Computed properties of BaInAlF6 (P3m1)

This crystal was derived from BaInVF6 (P3m1) by replacing V by Al.

How was it computed?
Our DFT code relaxed the cell in PBEsol, with our DFT code's soft PAW datasets, plane waves to 420 eV, Gaussian smearing of 0.1 eV. That geometry also served for G0W0@r2SCAN (VASP). A copy was also relaxed with the machine-learned potential MACE-MPA-0 and r2SCAN (our DFT code).

Computing times, on virtual CPUs of a shared AMD EPYC server
Method | k-points | One run
PBEsol (our DFT code) | 6×6×7 | 31 s on 1 CPU
r2SCAN (our DFT code) | 6×6×7 | 32 s on 1 CPU
HSEsol (our DFT code) | 6×6×7 | 82 s on 4 CPUs
HSE06 (our DFT code) | 6×6×7 | 85 s on 4 CPUs
HSE06 (VASP) | 6×6×8 | not given
G0W0@r2SCAN (VASP) | 3×3×4 | not given
evGW@r2SCAN (VASP) | 3×3×4 | not given
G0W0+BSE (VASP) | 4×4×4 | not given
MACE-MPA-0 | n/a | under 1 s on 1 CPU
One run is the wall time to compute the 9-atom cell from scratch, at fixed geometry with those k-points, plus any analysis of its bands, orbitals and charges, which differs between methods. HSE06 (VASP) takes its exact exchange from every second k-point along each axis. The time of a method with +BSE in its name includes its semilocal bands and screening, but not the run whose gap it borrows.

The G0W0@r2SCAN gap is rough, as its basis and k-mesh aren't fully converged.

Where are the atoms?
Trigonal, P3m1 (No. 156), with a = 5.613 Å, c = 4.700 Å
F 3d (0.5129, 0.0258, 0.904), 3d (0.3495, 0.1748, 0.475)
Al 1c (2/3, 1/3, 0.682)
In 1b (1/3, 2/3, 0.466)
Ba 1a (0, 0, 0.013)

What does the calculation predict?
Property | PBEsol | G0W0@r2SCAN | MACE-MPA-0 | r2SCAN
Band gap (eV) | 4.06 | 6.94 | n/a | 4.47
Formation energy (eV/atom) | −3.251 | n/a | n/a | −3.532
Volume per atom (Å³) | 14.24 | n/a | 15.54 | 14.50
Bulk modulus (GPa) | 47 | n/a | 39 | 48
Harmonic-mean electron mass (m_e) | n/a | n/a | n/a | 1.019
Harmonic-mean hole mass (m_e) | 2.03 | n/a | n/a | 2.11
Shear modulus (GPa) | 19 | n/a | 14 | 19

In PBEsol the gap is indirect; the valence edge is mainly In s and F p. evGW@r2SCAN tends to overestimate gaps. The self-consistent evGW@r2SCAN in the program VASP gives a band gap of 7.53 eV. Excitons were added by the Bethe-Salpeter equation (G0W0+BSE, in VASP), on r2SCAN bands moved rigidly to the gap of G0W0@r2SCAN. In tests, such excitons' binding energies lay 10 to 90% above those of published calculations. The ions are held still. In a polar crystal their screening weakens the real binding, at times severalfold if it is well under 1 eV. The equation's k-mesh and limited bands can put its refractive index 5% off, or 10% near the absorption edge. Too narrow a borrowed gap puts the excitons too low by as much, and an index too high. In G0W0+BSE, the lowest direct exciton's binding energy is 1.15 eV, the lowest bright exciton's energy is 6.06 eV and the mean refractive index at 589 nm is 1.71. The binding energy counts from the smallest direct gap, and that exciton is bright.

What is known of its stability?
At 0 K, PBEsol finds no imaginary vibration at the zone centre.